Relaxed structures: Ga5As3Sb2

In Ga5As3Sb2, every Ga atom was replaced by Al or In. Each began in the structure of Ga5As3Sb2, and the atoms and the lattice relaxed within its symmetry.

Ga5As3Sb2 (R3m), relaxed in r2SCAN+D3(BJ)+SOC:
{"group": "R3m", "cell": {"a": 4.123, "c": 50.528}, "sites": [["As", "3a", 0, 0, 0.1516], ["As", "3a", 0, 0, 0.35], ["As", "3a", 0, 0, 0.5485], ["Ga", "3a", 0, 0, 0.0016], ["Ga", "3a", 0, 0, 0.2001], ["Ga", "3a", 0, 0, 0.3983], ["Ga", "3a", 0, 0, 0.5967], ["Ga", "3a", 0, 0, 0.8031], ["Sb", "3a", 0, 0, 0.7509], ["Sb", "3a", 0, 0, 0.9494]]}

Ga5As3Sb2 (R3m), relaxed in HISS:
{"group": "R3m", "cell": {"a": 4.117, "c": 50.516}, "sites": [["As", "3a", 0, 0, 0.4514], ["As", "3a", 0, 0, 0.6499], ["As", "3a", 0, 0, 0.8485], ["Ga", "3a", 0, 0, 0.1971], ["Ga", "3a", 0, 0, 0.4031], ["Ga", "3a", 0, 0, 0.6016], ["Ga", "3a", 0, 0, 0.7999], ["Ga", "3a", 0, 0, 0.9986], ["Sb", "3a", 0, 0, 0.0507], ["Sb", "3a", 0, 0, 0.2492]]}

Al5As3Sb2 (R3m), relaxed in HISS:
{"group": "R3m", "cell": {"a": 4.137, "c": 50.825}, "sites": [["Al", "3a", 0, 0, 0.0017], ["Al", "3a", 0, 0, 0.2], ["Al", "3a", 0, 0, 0.3982], ["Al", "3a", 0, 0, 0.5965], ["Al", "3a", 0, 0, 0.8033], ["As", "3a", 0, 0, 0.1516], ["As", "3a", 0, 0, 0.3499], ["As", "3a", 0, 0, 0.5482], ["Sb", "3a", 0, 0, 0.7512], ["Sb", "3a", 0, 0, 0.9495]]}

In5As3Sb2 (R3m), relaxed in r2SCAN+D3(BJ)+SOC:
{"group": "R3m", "cell": {"a": 4.425, "c": 54.238}, "sites": [["As", "3a", 0, 0, 0.1514], ["As", "3a", 0, 0, 0.3498], ["As", "3a", 0, 0, 0.5483], ["In", "3a", 0, 0, 0.0016], ["In", "3a", 0, 0, 0.2001], ["In", "3a", 0, 0, 0.3983], ["In", "3a", 0, 0, 0.5968], ["In", "3a", 0, 0, 0.8031], ["Sb", "3a", 0, 0, 0.7511], ["Sb", "3a", 0, 0, 0.9496]]}

In5As3Sb2 (R3m), relaxed in HISS:
{"group": "R3m", "cell": {"a": 4.411, "c": 54.099}, "sites": [["As", "3a", 0, 0, 0.4515], ["As", "3a", 0, 0, 0.6501], ["As", "3a", 0, 0, 0.8486], ["In", "3a", 0, 0, 0.1971], ["In", "3a", 0, 0, 0.403], ["In", "3a", 0, 0, 0.6016], ["In", "3a", 0, 0, 0.7999], ["In", "3a", 0, 0, 0.9986], ["Sb", "3a", 0, 0, 0.0505], ["Sb", "3a", 0, 0, 0.249]]}

Al5As3Sb2 (R3m), held on the lattice of Ga5As3Sb2, relaxed in HISS:
{"group": "R3m", "cell": {"a": 4.118, "c": 50.526}, "sites": [["Al", "3a", 0, 0, 0.0017], ["Al", "3a", 0, 0, 0.2], ["Al", "3a", 0, 0, 0.3982], ["Al", "3a", 0, 0, 0.5965], ["Al", "3a", 0, 0, 0.8034], ["As", "3a", 0, 0, 0.1516], ["As", "3a", 0, 0, 0.3498], ["As", "3a", 0, 0, 0.5482], ["Sb", "3a", 0, 0, 0.7512], ["Sb", "3a", 0, 0, 0.9495]]}
